Relaxed structures: Hf2ZrTiSi4

Biaxial strain was applied to Hf2ZrTiSi4 in the (010) plane. Positive strain is tensile. Indices refer to the conventional cell of the ordered crystal (Pm). The atoms and the rest of the lattice relaxed, so that the only stress is the imposed one.

Hf2ZrTiSi4 (Pm), relaxed in r2SCAN (VASP):
{"group": "Pm", "cell": {"a": 5.198, "b": 3.74, "c": 6.83, "beta": 90.54}, "sites": [["Hf", "1a", 0.8739, 0, 0.175], ["Hf", "1b", 0.3743, 0.5, 0.3229], ["Si", "1a", 0.1397, 0, 0.5511], ["Si", "1a", 0.3537, 0, 0.0352], ["Si", "1b", 0.6391, 0.5, 0.9563], ["Si", "1b", 0.8663, 0.5, 0.4587], ["Ti", "1b", 0.1249, 0.5, 0.8246], ["Zr", "1a", 0.6282, 0, 0.6762]]}

Hf2ZrTiSi4 (Pm), -1.6% biaxial strain in the (010) plane, relaxed in r2SCAN (VASP):
{"group": "Pm", "cell": {"a": 5.115, "b": 3.784, "c": 6.721, "beta": 90.54}, "sites": [["Hf", "1a", 0.8715, 0, 0.1761], ["Hf", "1b", 0.3725, 0.5, 0.3221], ["Si", "1a", 0.1402, 0, 0.5501], ["Si", "1a", 0.3532, 0, 0.0345], ["Si", "1b", 0.6394, 0.5, 0.9566], ["Si", "1b", 0.8662, 0.5, 0.46], ["Ti", "1b", 0.1267, 0.5, 0.8238], ["Zr", "1a", 0.6302, 0, 0.6769]]}

Hf2ZrTiSi4 (Pm), -1.6% biaxial strain in the (010) plane, relaxed in PBE (VASP):
{"group": "Pm", "cell": {"a": 5.134, "b": 3.803, "c": 6.747, "beta": 90.53}, "sites": [["Hf", "1a", 0.8711, 0, 0.1763], ["Hf", "1b", 0.3721, 0.5, 0.3221], ["Si", "1a", 0.1411, 0, 0.5512], ["Si", "1a", 0.3523, 0, 0.0339], ["Si", "1b", 0.6409, 0.5, 0.9557], ["Si", "1b", 0.8652, 0.5, 0.4603], ["Ti", "1b", 0.1268, 0.5, 0.8236], ["Zr", "1a", 0.6305, 0, 0.6769]]}

Hf2ZrTiSi4 (Pm), -0.8% biaxial strain in the (010) plane, relaxed in r2SCAN (VASP):
{"group": "Pm", "cell": {"a": 5.157, "b": 3.762, "c": 6.776, "beta": 90.54}, "sites": [["Hf", "1a", 0.8727, 0, 0.1756], ["Hf", "1b", 0.3734, 0.5, 0.3225], ["Si", "1a", 0.1399, 0, 0.5506], ["Si", "1a", 0.3535, 0, 0.0348], ["Si", "1b", 0.6393, 0.5, 0.9565], ["Si", "1b", 0.8663, 0.5, 0.4593], ["Ti", "1b", 0.1258, 0.5, 0.8242], ["Zr", "1a", 0.6292, 0, 0.6766]]}

Hf2ZrTiSi4 (Pm), -0.8% biaxial strain in the (010) plane, relaxed in PBE (VASP):
{"group": "Pm", "cell": {"a": 5.175, "b": 3.779, "c": 6.802, "beta": 90.53}, "sites": [["Hf", "1a", 0.8723, 0, 0.1758], ["Hf", "1b", 0.373, 0.5, 0.3225], ["Si", "1a", 0.1408, 0, 0.5516], ["Si", "1a", 0.3525, 0, 0.0343], ["Si", "1b", 0.6407, 0.5, 0.9556], ["Si", "1b", 0.8653, 0.5, 0.4597], ["Ti", "1b", 0.1259, 0.5, 0.824], ["Zr", "1a", 0.6295, 0, 0.6766]]}

Hf2ZrTiSi4 (Pm), +0.8% biaxial strain in the (010) plane, relaxed in r2SCAN (VASP):
{"group": "Pm", "cell": {"a": 5.24, "b": 3.717, "c": 6.885, "beta": 90.54}, "sites": [["Hf", "1a", 0.8751, 0, 0.1745], ["Hf", "1b", 0.3752, 0.5, 0.3233], ["Si", "1a", 0.1395, 0, 0.5516], ["Si", "1a", 0.3539, 0, 0.0356], ["Si", "1b", 0.6391, 0.5, 0.9562], ["Si", "1b", 0.8663, 0.5, 0.4581], ["Ti", "1b", 0.1238, 0.5, 0.825], ["Zr", "1a", 0.6271, 0, 0.6757]]}

Hf2ZrTiSi4 (Pm), +0.8% biaxial strain in the (010) plane, relaxed in PBE (VASP):
{"group": "Pm", "cell": {"a": 5.259, "b": 3.733, "c": 6.912, "beta": 90.53}, "sites": [["Hf", "1a", 0.8748, 0, 0.1747], ["Hf", "1b", 0.3749, 0.5, 0.3233], ["Si", "1a", 0.1405, 0, 0.5526], ["Si", "1a", 0.3529, 0, 0.035], ["Si", "1b", 0.6405, 0.5, 0.9554], ["Si", "1b", 0.8653, 0.5, 0.4585], ["Ti", "1b", 0.1238, 0.5, 0.8248], ["Zr", "1a", 0.6273, 0, 0.6758]]}

Hf2ZrTiSi4 (Pm), +1.6% biaxial strain in the (010) plane, relaxed in r2SCAN (VASP):
{"group": "Pm", "cell": {"a": 5.281, "b": 3.695, "c": 6.94, "beta": 90.54}, "sites": [["Hf", "1a", 0.8765, 0, 0.1738], ["Hf", "1b", 0.3762, 0.5, 0.3237], ["Si", "1a", 0.1394, 0, 0.5521], ["Si", "1a", 0.354, 0, 0.036], ["Si", "1b", 0.639, 0.5, 0.956], ["Si", "1b", 0.8662, 0.5, 0.4575], ["Ti", "1b", 0.1227, 0.5, 0.8256], ["Zr", "1a", 0.6261, 0, 0.6753]]}

Hf2ZrTiSi4 (Pm), +1.6% biaxial strain in the (010) plane, relaxed in PBE (VASP):
{"group": "Pm", "cell": {"a": 5.301, "b": 3.709, "c": 6.966, "beta": 90.53}, "sites": [["Hf", "1a", 0.8761, 0, 0.1741], ["Hf", "1b", 0.3759, 0.5, 0.3237], ["Si", "1a", 0.1404, 0, 0.5531], ["Si", "1a", 0.353, 0, 0.0353], ["Si", "1b", 0.6405, 0.5, 0.9553], ["Si", "1b", 0.8652, 0.5, 0.4579], ["Ti", "1b", 0.1226, 0.5, 0.8253], ["Zr", "1a", 0.6263, 0, 0.6754]]}

Hf2ZrTiSi4 (Pm), +1.6% biaxial strain in the (010) plane, other dimensions held, relaxed in r2SCAN (VASP):
{"group": "Pm", "cell": {"a": 5.281, "b": 3.74, "c": 6.94, "beta": 90.54}, "sites": [["Hf", "1a", 0.8751, 0, 0.1745], ["Hf", "1b", 0.3752, 0.5, 0.3233], ["Si", "1a", 0.1395, 0, 0.5515], ["Si", "1a", 0.3538, 0, 0.036], ["Si", "1b", 0.6393, 0.5, 0.9562], ["Si", "1b", 0.866, 0.5, 0.4577], ["Ti", "1b", 0.124, 0.5, 0.825], ["Zr", "1a", 0.627, 0, 0.6758]]}

Hf2ZrTiSi4 (Pm), +1.6% biaxial strain in the (010) plane, other dimensions held, relaxed in PBE (VASP):
{"group": "Pm", "cell": {"a": 5.301, "b": 3.756, "c": 6.966, "beta": 90.53}, "sites": [["Hf", "1a", 0.8747, 0, 0.1748], ["Hf", "1b", 0.3749, 0.5, 0.3233], ["Si", "1a", 0.1405, 0, 0.5524], ["Si", "1a", 0.3528, 0, 0.0354], ["Si", "1b", 0.6408, 0.5, 0.9554], ["Si", "1b", 0.8649, 0.5, 0.4581], ["Ti", "1b", 0.124, 0.5, 0.8248], ["Zr", "1a", 0.6273, 0, 0.6759]]}
